Crystal record: Au3Sn6BiSb2 (C2/m)

This crystal was derived from AuSn2Sb (R-3m) by replacing 33.3% of the Sb by Bi in an ordered pattern.

How was it computed?
We optimised the atoms and lattice with plane-wave r2SCAN, keeping the symmetry. For comparison we relaxed it with PBEsol and the machine-learned potential PET-OMat-S.

Computing times, on virtual CPUs of a shared AMD EPYC server
Method | k-points | One run
r2SCAN | 6×7×7 | 3.1 min on 2 CPUs
PBEsol | 6×7×7 | 1.9 min on 2 CPUs
r2SCAN+SOC | 6×7×7 | 3.8 min on 8 CPUs
HSE06 | 6×7×7 | 1.9 min on 16 CPUs
HISS | 6×7×7 | 2.2 min on 16 CPUs
PET-OMat-S | n/a | under 1 s on 1 CPU
One run is the wall time to compute the 12-atom cell from scratch, at fixed geometry with those k-points, plus any analysis of its bands, orbitals and charges, which differs between methods.

The density of states is a broadened average over interpolated bands, and can be 20% or more from the value at the Fermi level itself. The k-mesh alone changes the proportions of a cell here by 1.1%, so axial ratios and single lattice constants are uncertain by about that much.

What does the calculation predict?
Property | r2SCAN | PBEsol | PET-OMat-S
Formation energy (eV/atom) | −0.018 | −0.087 | −0.091
Volume per atom (Å³) | 26.12 | 25.45 | 26.85
Bulk modulus (GPa) | n/a | n/a | 57
Density of states within 0.4 eV of E_F (states/eV per atom) | 0.44 | 0.47 | n/a

It has no band gap in r2SCAN. It has none in HSE06 or HISS either.

What is known of its stability?
At 0 K, r2SCAN finds no imaginary vibration at the zone centre.

Where are the atoms?
The crystal is monoclinic (C2/m). Its primitive cell in extended XYZ format, in Å:
12
Lattice="0 2.4509 6.713 0 -7.3624 0.0031 6.3421 -3.6812 0.0016" pbc="T T T"
Sn 0.056 -0.038 5.24
Sn 2.058 -3.719 5.242
Sn 4.228 -7.302 5.236
Sn 2.058 -1.193 1.474
Sn 4.228 -4.972 1.483
Sn 0.056 -4.874 1.476
Bi 4.228 -2.456 3.358
Sb 6.336 -6.137 3.36
Sb 2.12 -6.137 3.36
Au 6.301 -3.681 0.002
Au 2.155 -3.681 0.002
Au 4.228 -7.362 0.003